Relaxed structures: Pt2Pd8Bi

Films of Pt2Pd8Bi with (100) faces were cut to different thicknesses. Each has the bulk's composition, and bare surfaces. Indices refer to the conventional cell of the ordered crystal (C2/m). The in-plane lattice was held at the bulk's, and all atoms relaxed.

Pt2Pd8Bi (C2/m), relaxed in PBEsol:
{"group": "C2/m", "cell": {"a": 14.248, "b": 3.959, "c": 6.186, "beta": 104.62}, "sites": [["Bi", "2a", 0, 0, 0], ["Pd", "4i", 0.0477, 0.5, 0.7227], ["Pd", "4i", 0.0928, 0, 0.4599], ["Pd", "4i", 0.1388, 0.5, 0.1874], ["Pd", "4i", 0.1849, 0, 0.9095], ["Pt", "4i", 0.2271, 0.5, 0.6341]]}

The (100) surface of Pt2Pd8Bi (C2/m), 6.9 Å film, relaxed in r2SCAN:
11
Lattice="3.9976 0 0 0 6.2044 0 0 0 19.2613" pbc="T T F"
Pt 0 5.032 6.704
Pd 1.999 0.534 7.147
Pd 0 2.405 7.547
Pd 1.999 4.229 8.279
Pd 0 6.171 9.097
Bi 1.999 1.806 9.631
Pd 0 3.646 10.165
Pd 1.999 5.588 10.982
Pd 0 1.208 11.714
Pd 1.999 3.079 12.115
Pt 0 4.785 12.557

The (100) surface of Pt2Pd8Bi (C2/m), 6.9 Å film, relaxed in PBEsol:
11
Lattice="3.9594 0 0 0 6.1855 0 0 0 19.2613" pbc="T T F"
Pt 0 4.99 6.719
Pd 1.98 0.517 7.17
Pd 0 2.399 7.588
Pd 1.98 4.228 8.305
Pd 0 6.137 9.084
Bi 1.98 1.801 9.631
Pd 0 3.65 10.177
Pd 1.98 5.56 10.956
Pd 0 1.203 11.674
Pd 1.98 3.085 12.092
Pt 0 4.798 12.542

The (100) surface of Pt2Pd8Bi (C2/m), 13.8 Å film, relaxed in r2SCAN:
22
Lattice="3.9976 0 0 0 6.2044 0 0 0 26.1516" pbc="T T F"
Pt 0 5.015 6.667
Pd 1.999 0.53 7.068
Pd 0 2.414 7.513
Pd 1.999 4.243 8.28
Pd 0 6.168 9.014
Bi 1.999 1.832 9.55
Pd 0 3.706 10.248
Pd 1.999 5.499 10.904
Pd 0 1.167 11.521
Pd 1.999 3.043 12.164
Pt 0 4.903 12.769
Pt 1.999 0.517 13.383
Pd 0 2.376 13.988
Pd 1.999 4.252 14.631
Pd 0 6.125 15.247
Pd 1.999 1.714 15.904
Bi 0 3.587 16.602
Pd 1.999 5.455 17.138
Pd 0 1.177 17.871
Pd 1.999 3.006 18.638
Pd 0 4.89 19.083
Pt 1.999 0.404 19.484

The (100) surface of Pt2Pd8Bi (C2/m), 13.8 Å film, relaxed in PBEsol:
22
Lattice="3.9594 0 0 0 6.1855 0 0 0 26.1516" pbc="T T F"
Pt 0 4.971 6.721
Pd 1.98 0.502 7.135
Pd 0 2.398 7.577
Pd 1.98 4.224 8.336
Pd 0 6.124 9.055
Bi 1.98 1.813 9.584
Pd 0 3.681 10.279
Pd 1.98 5.467 10.93
Pd 0 1.15 11.541
Pd 1.98 3.023 12.174
Pt 0 4.882 12.77
Pt 1.98 0.521 13.382
Pd 0 2.38 13.978
Pd 1.98 4.252 14.611
Pd 0 6.121 15.221
Pd 1.98 1.722 15.872
Bi 0 3.59 16.568
Pd 1.98 5.464 17.097
Pd 0 1.178 17.815
Pd 1.98 3.005 18.574
Pd 0 4.901 19.016
Pt 1.98 0.432 19.431

The (100) surface of Pt2Pd8Bi (C2/m), 20.7 Å film, relaxed in r2SCAN:
33
Lattice="3.9976 0 0 0 6.2044 0 0 0 33.0419" pbc="T T F"
Pt 0 5.035 6.629
Pd 1.999 0.549 7.036
Pd 0 2.432 7.473
Pd 1.999 4.262 8.24
Pd 0 6.189 8.978
Bi 1.999 1.854 9.518
Pd 0 3.725 10.203
Pd 1.999 5.523 10.868
Pd 0 1.188 11.488
Pd 1.999 3.071 12.122
Pt 0 4.927 12.729
Pt 1.999 0.541 13.355
Pd 0 2.399 13.94
Pd 1.999 4.281 14.597
Pd 0 6.139 15.232
Pd 1.999 1.726 15.851
Bi 0 3.613 16.521
Pd 1.999 5.499 17.19
Pd 0 1.087 17.81
Pd 1.999 2.945 18.445
Pd 0 4.827 19.102
Pt 1.999 0.481 19.687
Pt 0 2.299 20.312
Pd 1.999 4.154 20.92
Pd 0 6.038 21.554
Pd 1.999 1.703 22.174
Pd 0 3.5 22.839
Bi 1.999 5.372 23.524
Pd 0 1.036 24.064
Pd 1.999 2.964 24.802
Pd 0 4.793 25.569
Pd 1.999 0.472 26.006
Pt 0 2.191 26.413

The (100) surface of Pt2Pd8Bi (C2/m), 20.7 Å film, relaxed in PBEsol:
33
Lattice="3.9594 0 0 0 6.1855 0 0 0 33.0419" pbc="T T F"
Pt 0 4.973 6.722
Pd 1.98 0.504 7.139
Pd 0 2.398 7.573
Pd 1.98 4.226 8.333
Pd 0 6.127 9.055
Bi 1.98 1.817 9.587
Pd 0 3.684 10.274
Pd 1.98 5.474 10.929
Pd 0 1.153 11.543
Pd 1.98 3.033 12.168
Pt 0 4.889 12.768
Pt 1.98 0.529 13.389
Pd 0 2.383 13.967
Pd 1.98 4.263 14.612
Pd 0 6.118 15.242
Pd 1.98 1.716 15.861
Bi 0 3.602 16.521
Pd 1.98 5.487 17.181
Pd 0 1.085 17.8
Pd 1.98 2.941 18.43
Pd 0 4.82 19.075
Pt 1.98 0.489 19.653
Pt 0 2.315 20.274
Pd 1.98 4.17 20.874
Pd 0 6.05 21.499
Pd 1.98 1.73 22.113
Pd 0 3.52 22.768
Bi 1.98 5.386 23.455
Pd 0 1.077 23.987
Pd 1.98 2.977 24.709
Pd 0 4.806 25.469
Pd 1.98 0.514 25.902
Pt 0 2.231 26.32
